Relaxed structures: RuRhAu2

In RuRhAu2, every Rh atom was replaced by Co, Ag or Ir. Each began in the structure of RuRhAu2, and the atoms and the lattice relaxed within its symmetry.

RuRhAu2 (I-4m2), relaxed in PBEsol (our DFT code):
{"group": "I-4m2", "cell": {"a": 3.921, "c": 7.863}, "sites": [["Au", "2a", 0, 0, 0], ["Au", "2c", 0, 0.5, 0.25], ["Rh", "2b", 0, 0, 0.5], ["Ru", "2d", 0, 0.5, 0.75]]}

RuRhAu2 (I-4m2), relaxed in LDA (GPAW):
{"group": "I-4m2", "cell": {"a": 3.908, "c": 7.844}, "sites": [["Au", "2a", 0, 0, 0], ["Au", "2c", 0, 0.5, 0.25], ["Rh", "2b", 0, 0, 0.5], ["Ru", "2d", 0, 0.5, 0.75]]}

RuRhAu2 (I-4m2), relaxed in OFR2 (VASP):
{"group": "I-4m2", "cell": {"a": 3.929, "c": 7.874}, "sites": [["Au", "2a", 0, 0, 0], ["Au", "2c", 0, 0.5, 0.25], ["Rh", "2b", 0, 0, 0.5], ["Ru", "2d", 0, 0.5, 0.75]]}

RuRhAu2 (I-4m2), relaxed in HSE06 (our DFT code):
{"group": "I-4m2", "cell": {"a": 3.936, "c": 7.893}, "sites": [["Au", "2a", 0, 0, 0], ["Au", "2c", 0, 0.5, 0.25], ["Rh", "2b", 0, 0, 0.5], ["Ru", "2d", 0, 0.5, 0.75]]}

RuRhAu2 (I-4m2), relaxed in HSE12s (our DFT code):
{"group": "I-4m2", "cell": {"a": 3.931, "c": 7.893}, "sites": [["Au", "2a", 0, 0, 0], ["Au", "2c", 0, 0.5, 0.25], ["Rh", "2b", 0, 0, 0.5], ["Ru", "2d", 0, 0.5, 0.75]]}

CoRuAu2 (I-4m2), spin-polarized, relaxed in PBEsol (our DFT code):
{"group": "I-4m2", "cell": {"a": 3.898, "c": 7.706}, "sites": [["Au", "2a", 0, 0, 0], ["Au", "2c", 0, 0.5, 0.25], ["Co", "2b", 0, 0, 0.5], ["Ru", "2d", 0, 0.5, 0.75]]}

CoRuAu2 (I-4m2), spin-polarized, relaxed in LDA (GPAW):
{"group": "I-4m2", "cell": {"a": 3.864, "c": 7.71}, "sites": [["Au", "2a", 0, 0, 0], ["Au", "2c", 0, 0.5, 0.25], ["Co", "2b", 0, 0, 0.5], ["Ru", "2d", 0, 0.5, 0.75]]}

CoRuAu2 (I-4m2), spin-polarized, relaxed in OFR2 (VASP):
{"group": "I-4m2", "cell": {"a": 3.966, "c": 7.565}, "sites": [["Au", "2a", 0, 0, 0], ["Au", "2c", 0, 0.5, 0.25], ["Co", "2b", 0, 0, 0.5], ["Ru", "2d", 0, 0.5, 0.75]]}

CoRuAu2 (I-4m2), spin-polarized, relaxed in HSE06 (our DFT code):
{"group": "I-4m2", "cell": {"a": 4.075, "c": 7.508}, "sites": [["Au", "2a", 0, 0, 0], ["Au", "2c", 0, 0.5, 0.25], ["Co", "2b", 0, 0, 0.5], ["Ru", "2d", 0, 0.5, 0.75]]}

CoRuAu2 (I-4m2), spin-polarized, relaxed in HSE12s (our DFT code):
{"group": "I-4m2", "cell": {"a": 4.11, "c": 7.464}, "sites": [["Au", "2a", 0, 0, 0], ["Au", "2c", 0, 0.5, 0.25], ["Co", "2b", 0, 0, 0.5], ["Ru", "2d", 0, 0.5, 0.75]]}

AgRuAu2 (I-4m2), spin-polarized, relaxed in PBEsol (our DFT code):
{"group": "I-4m2", "cell": {"a": 4.052, "c": 7.836}, "sites": [["Ag", "2b", 0, 0, 0.5], ["Au", "2a", 0, 0, 0], ["Au", "2c", 0, 0.5, 0.25], ["Ru", "2d", 0, 0.5, 0.75]]}

AgRuAu2 (I-4m2), spin-polarized, relaxed in LDA (GPAW):
{"group": "I-4m2", "cell": {"a": 4.016, "c": 7.818}, "sites": [["Ag", "2b", 0, 0, 0.5], ["Au", "2a", 0, 0, 0], ["Au", "2c", 0, 0.5, 0.25], ["Ru", "2d", 0, 0.5, 0.75]]}

AgRuAu2 (I-4m2), spin-polarized, relaxed in OFR2 (VASP):
{"group": "I-4m2", "cell": {"a": 4.065, "c": 7.859}, "sites": [["Ag", "2b", 0, 0, 0.5], ["Au", "2a", 0, 0, 0], ["Au", "2c", 0, 0.5, 0.25], ["Ru", "2d", 0, 0.5, 0.75]]}

AgRuAu2 (I-4m2), spin-polarized, relaxed in HSE06 (our DFT code):
{"group": "I-4m2", "cell": {"a": 4.142, "c": 7.891}, "sites": [["Ag", "2b", 0, 0, 0.5], ["Au", "2a", 0, 0, 0], ["Au", "2c", 0, 0.5, 0.25], ["Ru", "2d", 0, 0.5, 0.75]]}

AgRuAu2 (I-4m2), spin-polarized, relaxed in HSE12s (our DFT code):
{"group": "I-4m2", "cell": {"a": 4.133, "c": 8.055}, "sites": [["Ag", "2b", 0, 0, 0.5], ["Au", "2a", 0, 0, 0], ["Au", "2c", 0, 0.5, 0.25], ["Ru", "2d", 0, 0.5, 0.75]]}

RuIrAu2 (I-4m2), relaxed in PBEsol (our DFT code):
{"group": "I-4m2", "cell": {"a": 3.929, "c": 7.88}, "sites": [["Au", "2a", 0, 0, 0], ["Au", "2c", 0, 0.5, 0.25], ["Ir", "2b", 0, 0, 0.5], ["Ru", "2d", 0, 0.5, 0.75]]}

RuIrAu2 (I-4m2), relaxed in LDA (GPAW):
{"group": "I-4m2", "cell": {"a": 3.917, "c": 7.849}, "sites": [["Au", "2a", 0, 0, 0], ["Au", "2c", 0, 0.5, 0.25], ["Ir", "2b", 0, 0, 0.5], ["Ru", "2d", 0, 0.5, 0.75]]}

RuIrAu2 (I-4m2), relaxed in OFR2 (VASP):
{"group": "I-4m2", "cell": {"a": 3.938, "c": 7.889}, "sites": [["Au", "2a", 0, 0, 0], ["Au", "2c", 0, 0.5, 0.25], ["Ir", "2b", 0, 0, 0.5], ["Ru", "2d", 0, 0.5, 0.75]]}

RuIrAu2 (I-4m2), relaxed in HSE06 (our DFT code):
{"group": "I-4m2", "cell": {"a": 3.938, "c": 7.908}, "sites": [["Au", "2a", 0, 0, 0], ["Au", "2c", 0, 0.5, 0.25], ["Ir", "2b", 0, 0, 0.5], ["Ru", "2d", 0, 0.5, 0.75]]}

RuIrAu2 (I-4m2), relaxed in HSE12s (our DFT code):
{"group": "I-4m2", "cell": {"a": 3.931, "c": 7.905}, "sites": [["Au", "2a", 0, 0, 0], ["Au", "2c", 0, 0.5, 0.25], ["Ir", "2b", 0, 0, 0.5], ["Ru", "2d", 0, 0.5, 0.75]]}

CoRuAu2 (I-4m2), held on the lattice of RuRhAu2, spin-polarized, relaxed in r2SCAN (our DFT code):
{"group": "I-4m2", "cell": {"a": 3.951, "c": 7.907}, "sites": [["Au", "2a", 0, 0, 0], ["Au", "2c", 0, 0.5, 0.25], ["Co", "2b", 0, 0, 0.5], ["Ru", "2d", 0, 0.5, 0.75]]}

CoRuAu2 (I-4m2), held on the lattice of RuRhAu2, spin-polarized, relaxed in PBEsol (our DFT code):
{"group": "I-4m2", "cell": {"a": 3.921, "c": 7.863}, "sites": [["Au", "2a", 0, 0, 0], ["Au", "2c", 0, 0.5, 0.25], ["Co", "2b", 0, 0, 0.5], ["Ru", "2d", 0, 0.5, 0.75]]}

CoRuAu2 (I-4m2), held on the lattice of RuRhAu2, spin-polarized, relaxed in LDA (GPAW):
{"group": "I-4m2", "cell": {"a": 3.908, "c": 7.844}, "sites": [["Au", "2a", 0, 0, 0], ["Au", "2c", 0, 0.5, 0.25], ["Co", "2b", 0, 0, 0.5], ["Ru", "2d", 0, 0.5, 0.75]]}

CoRuAu2 (I-4m2), held on the lattice of RuRhAu2, spin-polarized, relaxed in OFR2 (VASP):
{"group": "I-4m2", "cell": {"a": 3.929, "c": 7.874}, "sites": [["Au", "2a", 0, 0, 0], ["Au", "2c", 0, 0.5, 0.25], ["Co", "2b", 0, 0, 0.5], ["Ru", "2d", 0, 0.5, 0.75]]}

CoRuAu2 (I-4m2), held on the lattice of RuRhAu2, spin-polarized, relaxed in HSE06 (our DFT code):
{"group": "I-4m2", "cell": {"a": 3.936, "c": 7.893}, "sites": [["Au", "2a", 0, 0, 0], ["Au", "2c", 0, 0.5, 0.25], ["Co", "2b", 0, 0, 0.5], ["Ru", "2d", 0, 0.5, 0.75]]}

CoRuAu2 (I-4m2), held on the lattice of RuRhAu2, spin-polarized, relaxed in HSE12s (our DFT code):
{"group": "I-4m2", "cell": {"a": 3.931, "c": 7.893}, "sites": [["Au", "2a", 0, 0, 0], ["Au", "2c", 0, 0.5, 0.25], ["Co", "2b", 0, 0, 0.5], ["Ru", "2d", 0, 0.5, 0.75]]}
